Relaxed structures: CoAg3Al6

In CoAg3Al6, one Al atom in 18 (next to 1 Co) was replaced by Ge, Cd or Pb. All runs used one cell of 30 atoms, in which the atoms and the lattice relaxed.

CoAg3Al6 (P3m1), relaxed in PBE (VASP):
{"group": "P3m1", "cell": {"a": 4.304, "c": 10.478}, "sites": [["Ag", "1a", 0, 0, 0.9184], ["Ag", "1c", "2/3", "1/3", 0.0873], ["Ag", "1c", "2/3", "1/3", 0.5786], ["Al", "1a", 0, 0, 0.2024], ["Al", "1a", 0, 0, 0.6673], ["Al", "1b", "1/3", "2/3", 0.0074], ["Al", "1b", "1/3", "2/3", 0.4536], ["Al", "1c", "2/3", "1/3", 0.3343], ["Al", "1c", "2/3", "1/3", 0.8215], ["Co", "1a", 0, 0, 0.4291]]}

Ge substituting for Al (next to 1 Co) in CoAg3Al6 (P3m1), 1 in 18, relaxed in PBE (VASP):
{"group": "P31m", "cell": {"a": 7.471, "c": 10.518}, "sites": [["Ag", "1a", 0, 0, 0.9109], ["Ag", "2b", "1/3", "2/3", 0.9183], ["Ag", "3c", 0, 0.6602, 0.087], ["Ag", "3c", 0, 0.6656, 0.5792], ["Al", "1a", 0, 0, 0.6648], ["Al", "2b", "1/3", "2/3", 0.2035], ["Al", "2b", "1/3", "2/3", 0.6677], ["Al", "3c", 0, 0.3302, 0.0025], ["Al", "3c", 0, 0.3321, 0.4562], ["Al", "3c", 0, 0.6616, 0.3351], ["Al", "3c", 0, 0.6656, 0.8218], ["Co", "1a", 0, 0, 0.432], ["Co", "2b", "1/3", "2/3", 0.43], ["Ge", "1a", 0, 0, 0.2077]]}

Cd substituting for Al (next to 1 Co) in CoAg3Al6 (P3m1), 1 in 18, relaxed in PBE (VASP):
{"group": "P31m", "cell": {"a": 7.467, "c": 10.573}, "sites": [["Ag", "1a", 0, 0, 0.9129], ["Ag", "2b", "1/3", "2/3", 0.9185], ["Ag", "3c", 0, 0.6509, 0.0856], ["Ag", "3c", 0, 0.6636, 0.5797], ["Al", "1a", 0, 0, 0.6681], ["Al", "2b", "1/3", "2/3", 0.2051], ["Al", "2b", "1/3", "2/3", 0.6679], ["Al", "3c", 0, 0.3263, 0.0002], ["Al", "3c", 0, 0.3313, 0.4562], ["Al", "3c", 0, 0.6641, 0.3359], ["Al", "3c", 0, 0.6644, 0.8213], ["Cd", "1a", 0, 0, 0.1968], ["Co", "1a", 0, 0, 0.4419], ["Co", "2b", "1/3", "2/3", 0.4302]]}

Pb substituting for Al (next to 1 Co) in CoAg3Al6 (P3m1), 1 in 18, relaxed in PBE (VASP):
{"group": "P31m", "cell": {"a": 7.51, "c": 10.66}, "sites": [["Ag", "1a", 0, 0, 0.1021], ["Ag", "2b", "1/3", "2/3", 0.0807], ["Ag", "3c", 0, 0.3383, 0.4184], ["Ag", "3c", 0, 0.3614, 0.9122], ["Al", "1a", 0, 0, 0.3381], ["Al", "2b", "1/3", "2/3", 0.3305], ["Al", "2b", "1/3", "2/3", 0.7923], ["Al", "3c", 0, 0.3377, 0.1778], ["Al", "3c", 0, 0.3515, 0.6601], ["Al", "3c", 0, 0.673, 0.5396], ["Al", "3c", 0, 0.6784, 0.0109], ["Co", "1a", 0, 0, 0.5579], ["Co", "2b", "1/3", "2/3", 0.5675], ["Pb", "1a", 0, 0, 0.8028]]}
